TaWO4 (Cmmm)

This crystal was modelled from NbWO4 (Cmmm; itself made from NbO2 by substitution) by replacing Nb by Ta.

The geometry is from PBE (420 eV cutoff) under symmetry constraints. Values from the machine-learned potential PET-MAD-S 1.6 follow a separate relaxation.

Computing times, on virtual CPUs of a shared Intel Xeon (Granite Rapids) server
Method | k-points | One run
PBE | 8×8×14 | 51 s on 1 CPU
r2SCAN | 8×8×14 | 1.7 min on 1 CPU
PET-MAD-S 1.6 | n/a | under 1 s on 1 CPU
One run is the wall time to compute the 6-atom cell from scratch, at fixed geometry with those k-points, plus any analysis of its bands, orbitals and charges, which differs between methods.

The density of states is a broadened average over interpolated bands, and can be 20% or more from the value at the Fermi level itself.

Formation energy (eV/atom): PBE gives −2.171
Volume per atom (Å³): PBE gives 11.62, PET-MAD-S 1.6 gives 11.38
Bulk modulus (GPa): PET-MAD-S 1.6 gives 277
Density of states at E_F (states/eV per atom): PBE gives 0.44
Highest phonon at Γ (cm⁻¹): PBE gives 684, PET-MAD-S 1.6 gives 737

It has no band gap in PBE, and the states at the Fermi level are mainly W d and Ta d. With 11×11×19 k-points in place of 8×8×14, PBE gives a density of states at E_F of 0.50 states/eV per atom.

At 0 K, PBE finds no imaginary vibration at the zone centre, though PET-MAD-S 1.6 finds it unstable, with imaginary vibration in a supercell of 48 atoms (down to 386i cm⁻¹).

The crystal is orthorhombic (Cmmm). Its primitive cell in extended XYZ format, in Å:
6
Lattice="3.5264 0 -3.5479 -3.5264 0 -3.5479 0 2.7861 0" pbc="T T T"
O -1.537 0 -3.548
O 0 1.393 -5.577
O 1.537 0 -3.548
O 0 1.393 -1.519
Ta 0 1.393 -3.548
W 0 0 0